Crystal record: Mg2Cu3Ge (R-3m)

The starting structure is a calculated one from the Alexandria database (agm002287627).

Structure relaxed by r2SCAN in a DFT program. Relaxed separately: PBEsol.

Computing times, on virtual CPUs of a shared AMD EPYC server
Method | k-points | One run
r2SCAN | 9×9×9 | 55 s on 1 CPU
PBEsol | 9×9×9 | 28 s on 1 CPU
r2SCAN+SOC | 9×9×9 | 2.3 min on 4 CPUs
HSE06 | 7×7×7 | 55 s on 4 CPUs
One run is the wall time to compute the 6-atom cell from scratch, at fixed geometry with those k-points, plus any analysis of its bands, orbitals and charges, which differs between methods.

The plasma energy is the unscreened one, from the bands' slopes on the Fermi surface, which was sampled on a fine grid of its own, and not on the k-mesh. It is not the plasmon's energy, which is shifted by transitions between bands. Among metals that have been measured, Drude fits to optical data mostly come within 10% of such values for simple and noble metals. They are up to about 40% lower for transition metals and their compounds, and lower still for strongly correlated ones. The mean over directions is a root mean square. The resistivity is only the part that phonons cause in a perfect, ordered crystal, by the Boltzmann equation with harmonic phonons and no thermal expansion. In tests, half of 74 compounds measured 1.1 to 2 times r2SCAN's value, or 1.2 to 2.1 times PBEsol's, in part from their defects. A quarter measured more, carbides often several times as much, and a few about a third less than was computed. The mean over directions is the inverse of the mean conductivity, and is near a polycrystal's value.

data_Mg2Cu3Ge
_symmetry_space_group_name_H-M 'R-3m'
_symmetry_Int_Tables_number 166
_cell_length_a 5.014
_cell_length_b 5.014
_cell_length_c 12.014
_cell_angle_alpha 90
_cell_angle_beta 90
_cell_angle_gamma 120
loop_
_atom_site_label
_atom_site_fract_x
_atom_site_fract_y
_atom_site_fract_z
Mg1 0 0 0.376
Cu1 0 0.5 0.5
Ge1 0 0 0

Method | Formation energy (eV/atom) | Volume per atom (Å³) | Resistivity from phonons at 300 K (mean over directions), in μΩ cm | Drude plasma energy (mean over directions), in eV
r2SCAN | −0.180 | 14.53 | 8.2 | 6.06
PBEsol | −0.201 | 14.41 | 8.1 | 6.00

It has no band gap in r2SCAN. It has none in HSE06 either.

At 0 K, r2SCAN finds no imaginary vibration in a supercell of 162 atoms.